Computed properties of Mn2Fe2N (Pmma)

The starting structure is that of Fe4N (Pm-3m), with 1/2 of the Fe replaced by Mn in one ordered arrangement.

Method
Structure relaxed by PBEsol in the program VASP. Relaxed separately: the machine-learned potential MACE-MPA-0.

Computing times, on virtual CPUs of a shared server
Method | k-points | One run
PBEsol (VASP) | 6×8×6 | 8.3 min on 16 CPUs
MACE-MPA-0 | n/a | under 1 s on 1 CPU
One run is the wall time to compute the 10-atom cell from scratch, at fixed geometry with those k-points, plus any analysis of its bands, orbitals and charges, which differs between methods.

The formation energy's elemental references include antiferromagnetic fcc Mn. The spins were started parallel, and another order may lie lower.

Structure
The crystal is orthorhombic (Pmma). Its primitive cell in extended XYZ format, in Å:
10
Lattice="0 5.1895 0 3.6892 0 0 0 0 -5.2083" pbc="T T T"
N 1.845 3.892 -1.306
N 1.845 1.297 -3.902
Mn 1.845 2.595 0
Mn 0 3.892 -1.235
Mn 1.845 0 0
Mn 0 1.297 -3.974
Fe 0 3.892 -3.859
Fe 1.845 0 -2.604
Fe 1.845 2.595 -2.604
Fe 0 1.297 -1.349

Properties
Property | Method and value
Formation energy (eV/atom) | MACE-MPA-0 gives −0.135
Volume per atom (Å³) | MACE-MPA-0 gives 10.42
Bulk modulus (GPa) | MACE-MPA-0 gives 155

Local-orbital PBE in the program CP2K has no result, as it didn't converge within the allowed steps.

Stability
At 0 K, MACE-MPA-0 finds no imaginary vibration in a supercell of 80 atoms.